Relaxed structures: GeSbTe3

The amount of S in a sheet of GeSbTe3 was varied, by putting it in place of one Te atom (next to 1 Ge and 2 Sb) in cells of 40, 20 and 10 atoms. In each cell the atoms and the in-plane lattice relaxed.

A sheet of GeSbTe3, relaxed in r2SCAN:
10
Lattice="7.1315 0 0 0 4.095 0 0 0 20.484" pbc="T T F"
Te 4.179 1.024 6.572
Te 0.557 3.071 6.583
Ge 6.506 1.024 8.037
Sb 2.971 3.071 8.4
Te 5.466 3.071 10.211
Te 1.665 1.024 10.273
Sb 4.16 1.024 12.084
Ge 0.625 3.071 12.447
Te 6.575 1.024 13.901
Te 2.953 3.071 13.912

A sheet of GeSbTe3, relaxed in PBEsol:
10
Lattice="7.0157 0 0 0 4.0422 0 0 0 20.484" pbc="T T F"
Te 4.123 1.011 6.593
Te 0.537 3.032 6.621
Ge 6.41 1.011 8.133
Sb 2.922 3.032 8.395
Te 5.413 3.032 10.2
Te 1.602 1.011 10.284
Sb 4.094 1.011 12.089
Ge 0.606 3.032 12.351
Te 6.478 1.011 13.863
Te 2.893 3.032 13.891

S substituting for Te (next to 1 Ge and 2 Sb) in a sheet of GeSbTe3, 4.17% S, relaxed in r2SCAN:
40
Lattice="-7.0446 8.2363 0 -7.0446 -8.2363 0 0 0 20.484" pbc="T T F"
Te -6.515 -5.148 6.58
Te -9.976 -3.095 6.594
Te -2.915 -3.084 6.598
Te -6.501 -1.031 6.602
Te -9.96 1.025 6.598
Te -2.932 1.036 6.594
Te -6.5 3.089 6.597
Te -6.501 7.209 6.602
Ge -7.655 -7.195 8.064
Ge -7.655 -3.101 8.064
Ge -7.635 1.033 8.078
Ge -7.635 5.144 8.078
Sb -11.154 -1.027 8.411
Sb -4.109 -1.032 8.411
Sb -11.168 3.089 8.395
Sb -4.106 3.089 8.426
Te -8.681 -5.148 10.21
Te -1.647 -1.066 10.247
Te -8.692 -0.993 10.247
Te -8.68 3.089 10.201
Te -5.44 -3.081 10.258
Te -12.485 1.022 10.258
Te -5.405 1.028 10.293
Te -5.405 5.149 10.293
Sb -9.945 -3.086 12.106
Sb -2.984 -3.14 12.081
Sb -2.901 1.027 12.106
Sb -10.028 1.08 12.081
Ge -6.277 -5.148 12.409
Ge -6.441 3.089 12.436
Ge -6.459 -0.994 12.451
Ge -6.459 7.171 12.451
S -11.211 3.089 13.505
Te -7.526 -7.19 13.896
Te -7.526 -3.105 13.896
Te -11.177 -1.018 13.912
Te -4.132 -1.041 13.912
Te -7.619 1.062 13.915
Te -4.125 3.089 13.911
Te -7.619 5.116 13.915

S substituting for Te (next to 1 Ge and 2 Sb) in a sheet of GeSbTe3, 4.17% S, relaxed in PBEsol:
40
Lattice="-6.9311 8.1264 0 -6.9311 -8.1264 0 0 0 20.484" pbc="T T F"
Te -6.421 -5.079 6.622
Te -9.804 -3.052 6.606
Te -2.856 -3.049 6.615
Te -6.403 -1.021 6.629
Te -9.787 1.018 6.615
Te -2.873 1.021 6.606
Te -6.392 3.047 6.63
Te -6.403 7.116 6.629
Ge -7.528 -7.107 8.15
Ge -7.528 -3.051 8.15
Ge -7.5 1.017 8.156
Ge -7.5 5.078 8.156
Sb -10.972 -1.01 8.405
Sb -4.041 -1.022 8.405
Sb -10.992 3.047 8.403
Sb -4.033 3.047 8.421
Te -8.495 -5.079 10.215
Te -1.59 -1.055 10.236
Te -8.521 -0.977 10.236
Te -8.51 3.047 10.199
Te -5.382 -3.034 10.268
Te -12.313 1.003 10.268
Te -5.343 1.013 10.295
Te -5.343 5.082 10.295
Sb -2.939 -3.107 12.098
Sb -9.784 -3.044 12.101
Sb -2.853 1.013 12.101
Sb -9.87 1.075 12.098
Ge -6.216 -5.079 12.348
Ge -6.348 3.047 12.338
Ge -6.364 -0.984 12.36
Ge -6.364 7.079 12.36
S -11.028 3.047 13.5
Te -7.407 -7.102 13.872
Te -7.407 -3.056 13.872
Te -11.008 -1.008 13.892
Te -4.077 -1.023 13.892
Te -7.486 1.048 13.877
Te -4.072 3.047 13.886
Te -7.486 5.047 13.877

S substituting for Te (next to 1 Ge and 2 Sb) in a sheet of GeSbTe3, 8.33% S, relaxed in r2SCAN:
20
Lattice="7.087 4.0678 0 -7.087 4.0678 0 0 0 20.484" pbc="T T F"
Te 0.537 3.051 6.581
Te -2.958 5.08 6.579
Te 4.129 5.089 6.579
Te 0.535 7.119 6.604
Ge -0.644 1.024 8.052
Ge -0.644 5.078 8.052
Sb -4.124 3.051 8.446
Sb 2.938 3.051 8.401
Te -1.692 3.051 10.25
Te -1.654 7.119 10.214
Te 1.627 1.019 10.306
Te 1.627 5.083 10.306
Sb 4.11 5.047 12.102
Sb -2.977 5.122 12.102
Ge 0.822 3.051 12.469
Ge 0.639 7.119 12.469
S 2.906 3.051 13.567
Te -0.503 1.016 13.907
Te -4.169 3.051 13.948
Te -0.503 5.086 13.907

S substituting for Te (next to 1 Ge and 2 Sb) in a sheet of GeSbTe3, 8.33% S, relaxed in PBEsol:
20
Lattice="6.9642 4.0159 0 -6.9642 4.0159 0 0 0 20.484" pbc="T T F"
Te 0.522 3.012 6.614
Te -2.882 5.009 6.593
Te 4.082 5.031 6.593
Te 0.529 7.028 6.645
Ge -0.616 1.015 8.153
Ge -0.616 5.009 8.153
Sb -4.049 3.012 8.441
Sb 2.893 3.012 8.379
Te -1.611 3.012 10.249
Te -1.597 7.028 10.216
Te 1.576 1.011 10.3
Te 1.576 5.013 10.3
Sb 4.035 4.977 12.121
Sb -2.93 5.062 12.121
Ge 0.602 7.028 12.342
Ge 0.752 3.012 12.396
S 2.862 3.012 13.546
Te -0.499 0.987 13.879
Te -4.129 3.012 13.921
Te -0.499 5.037 13.879

S substituting for Te (next to 1 Ge and 2 Sb) in a sheet of GeSbTe3, 16.7% S, relaxed in r2SCAN:
10
Lattice="7.1338 0 0 0 4.0106 0 0 0 20.484" pbc="T T F"
Te 4.113 1.003 6.554
Te 0.514 3.008 6.58
Ge 6.421 1.003 7.997
Sb 2.962 3.008 8.443
Te 5.405 3.008 10.215
Te 1.633 1.003 10.358
Sb 4.101 1.003 12.106
Ge 0.874 3.008 12.591
S 2.936 3.008 13.628
Te 6.711 1.003 13.948

S substituting for Te (next to 1 Ge and 2 Sb) in a sheet of GeSbTe3, 16.7% S, relaxed in PBEsol:
10
Lattice="6.9738 0 0 0 3.9658 0 0 0 20.484" pbc="T T F"
Te 4.064 0.991 6.575
Te 0.516 2.974 6.625
Ge 6.319 0.991 8.13
Sb 2.908 2.974 8.427
Te 5.345 2.974 10.235
Te 1.564 0.991 10.327
Sb 4.007 0.991 12.139
Ge 0.778 2.974 12.457
S 2.849 2.974 13.59
Te 6.519 0.991 13.915
